Relaxed structures: InGa2AsSb2

Films of InGa2AsSb2 with (11-20) faces were cut to different thicknesses. Each has the bulk's composition, and bare surfaces. Indices refer to the conventional cell of the ordered crystal (P3m1). The in-plane lattice was held at the bulk's, and all atoms relaxed.

InGa2AsSb2 (P3m1), relaxed in PBEsol (GPAW):
{"group": "P3m1", "cell": {"a": 4.32, "c": 10.563}, "sites": [["As", "1a", 0, 0, 0.7606], ["Ga", "1a", 0, 0, 0.9938], ["Ga", "1c", "2/3", "1/3", 0.3277], ["In", "1b", "1/3", "2/3", 0.6785], ["Sb", "1b", "1/3", "2/3", 0.4119], ["Sb", "1c", "2/3", "1/3", 0.0775]]}

The (11-20) surface of InGa2AsSb2 (P3m1), 4.3 Å film, relaxed in PBEsol (GPAW):
12
Lattice="10.5632 0 0 0 7.4818 0 0 0 15.1613" pbc="T T F"
Sb 6.098 1.033 6.192
Sb 9.609 6.037 6.189
As 2.373 3.579 6.251
In 3.55 1.485 7.295
Ga 0.181 3.913 7.274
Ga 7.238 6.398 7.286
Ga 0.181 0.172 7.887
Ga 7.238 2.657 7.875
In 3.55 5.226 7.867
As 2.373 7.32 8.91
Sb 9.609 2.296 8.972
Sb 6.098 4.774 8.969

The (11-20) surface of InGa2AsSb2 (P3m1), 6.5 Å film, relaxed in PBEsol (GPAW):
18
Lattice="10.5632 0 0 0 7.4818 0 0 0 17.3225" pbc="T T F"
Sb 6.254 1.265 6.226
Sb 9.776 6.275 6.242
As 2.526 3.785 6.265
In 3.533 1.452 6.907
Ga 0.194 3.932 6.942
Ga 7.241 6.414 6.943
Ga 6.913 2.201 8.661
Sb 9.597 2.291 8.661
In 3.222 4.771 8.661
Sb 6.078 4.763 8.661
Ga 10.456 7.231 8.661
As 2.395 7.313 8.661
In 3.533 1.452 10.415
Ga 0.194 3.932 10.38
Ga 7.241 6.414 10.38
Sb 6.254 1.265 11.096
As 2.526 3.785 11.057
Sb 9.776 6.275 11.08

The (11-20) surface of InGa2AsSb2 (P3m1), 8.6 Å film, relaxed in PBEsol (GPAW):
24
Lattice="10.5632 0 0 0 7.4818 0 0 0 19.4838" pbc="T T F"
Sb 6.252 1.267 6.197
As 2.523 3.768 6.242
Sb 9.774 6.264 6.197
Ga 0.228 3.979 7.03
Ga 7.284 6.477 7.036
In 3.583 1.508 7.055
Ga 6.996 2.331 8.522
In 3.298 4.87 8.522
Ga 10.521 7.337 8.521
Sb 9.647 2.36 8.745
Sb 6.125 4.845 8.737
As 2.431 7.366 8.744
Sb 6.125 1.104 10.747
As 2.431 3.625 10.74
Sb 9.647 6.101 10.738
In 3.298 1.129 10.962
Ga 10.521 3.596 10.963
Ga 6.996 6.071 10.961
Ga 7.284 2.736 12.448
In 3.583 5.249 12.429
Ga 0.228 0.238 12.454
As 2.523 0.027 13.242
Sb 9.774 2.523 13.287
Sb 6.252 5.008 13.287
